Relaxed structures: Li2GeTeO6

Biaxial strain was applied to Li2GeTeO6 in the (0001) plane. Positive strain is tensile. The atoms and the rest of the lattice relaxed, so that the only stress is the imposed one.

Li2GeTeO6 (R3), relaxed in LAK (VASP):
{"group": "R3", "cell": {"a": 5.011, "c": 13.142}, "sites": [["Ge", "3a", 0, 0, 0.9997], ["Li", "3a", 0, 0, 0.2823], ["Li", "3a", 0, 0, 0.7855], ["O", "9b", 0.0463, 0.7018, 0.0726], ["O", "9b", 0.0488, 0.3474, 0.5731], ["Te", "3a", 0, 0, 0.4974]]}

Li2GeTeO6 (R3), -1% biaxial strain in the (0001) plane, relaxed in PBE (VASP):
{"group": "R3", "cell": {"a": 5.01, "c": 13.323}, "sites": [["Ge", "3a", 0, 0, 0.9999], ["Li", "3a", 0, 0, 0.2124], ["Li", "3a", 0, 0, 0.7156], ["O", "9b", 0.0109, 0.6357, 0.2618], ["O", "9b", 0.017, 0.3794, 0.7607], ["Te", "3a", 0, 0, 0.5025]]}

Li2GeTeO6 (R3), -1% biaxial strain in the (0001) plane, relaxed in LAK (VASP):
{"group": "R3", "cell": {"a": 4.963, "c": 13.221}, "sites": [["Ge", "3a", 0, 0, 0.9992], ["Li", "3a", 0, 0, 0.2842], ["Li", "3a", 0, 0, 0.7869], ["O", "9b", 0.0437, 0.699, 0.0722], ["O", "9b", 0.0464, 0.3479, 0.5727], ["Te", "3a", 0, 0, 0.497]]}

Li2GeTeO6 (R3), +1% biaxial strain in the (0001) plane, relaxed in PBE (VASP):
{"group": "R3", "cell": {"a": 5.111, "c": 13.166}, "sites": [["Ge", "3a", 0, 0, 0.0009], ["Li", "3a", 0, 0, 0.2806], ["Li", "3a", 0, 0, 0.7852], ["O", "9b", 0.0469, 0.703, 0.0723], ["O", "9b", 0.0505, 0.3492, 0.5735], ["Te", "3a", 0, 0, 0.4981]]}

Li2GeTeO6 (R3), +1% biaxial strain in the (0001) plane, relaxed in LAK (VASP):
{"group": "R3", "cell": {"a": 5.063, "c": 13.06}, "sites": [["Ge", "3a", 0, 0, 0.0001], ["Li", "3a", 0, 0, 0.2802], ["Li", "3a", 0, 0, 0.7842], ["O", "9b", 0.049, 0.7047, 0.073], ["O", "9b", 0.0513, 0.3467, 0.5736], ["Te", "3a", 0, 0, 0.4977]]}

Li2GeTeO6 (R3), +2% biaxial strain in the (0001) plane, relaxed in PBE (VASP):
{"group": "R3", "cell": {"a": 5.162, "c": 13.091}, "sites": [["Ge", "3a", 0, 0, 0.0013], ["Li", "3a", 0, 0, 0.2787], ["Li", "3a", 0, 0, 0.7841], ["O", "9b", 0.0493, 0.7057, 0.0726], ["O", "9b", 0.0527, 0.3485, 0.5738], ["Te", "3a", 0, 0, 0.4984]]}

Li2GeTeO6 (R3), +2% biaxial strain in the (0001) plane, relaxed in LAK (VASP):
{"group": "R3", "cell": {"a": 5.113, "c": 12.981}, "sites": [["Ge", "3a", 0, 0, 0.9995], ["Li", "3a", 0, 0, 0.2172], ["Li", "3a", 0, 0, 0.7219], ["O", "9b", 0.0107, 0.6257, 0.2599], ["O", "9b", 0.0128, 0.387, 0.7593], ["Te", "3a", 0, 0, 0.5019]]}

Li2GeTeO6 (R3), +2% biaxial strain in the (0001) plane, other dimensions held, relaxed in PBE (VASP):
{"group": "R3", "cell": {"a": 5.162, "c": 13.244}, "sites": [["Ge", "3a", 0, 0, 0.0012], ["Li", "3a", 0, 0, 0.2799], ["Li", "3a", 0, 0, 0.785], ["O", "9b", 0.05, 0.7062, 0.0724], ["O", "9b", 0.0533, 0.3485, 0.5735], ["Te", "3a", 0, 0, 0.4982]]}

Li2GeTeO6 (R3), +2% biaxial strain in the (0001) plane, other dimensions held, relaxed in LAK (VASP):
{"group": "R3", "cell": {"a": 5.113, "c": 13.133}, "sites": [["Ge", "3a", 0, 0, 0.9997], ["Li", "3a", 0, 0, 0.2164], ["Li", "3a", 0, 0, 0.7208], ["O", "9b", 0.0108, 0.6251, 0.2601], ["O", "9b", 0.0128, 0.3876, 0.7596], ["Te", "3a", 0, 0, 0.5022]]}
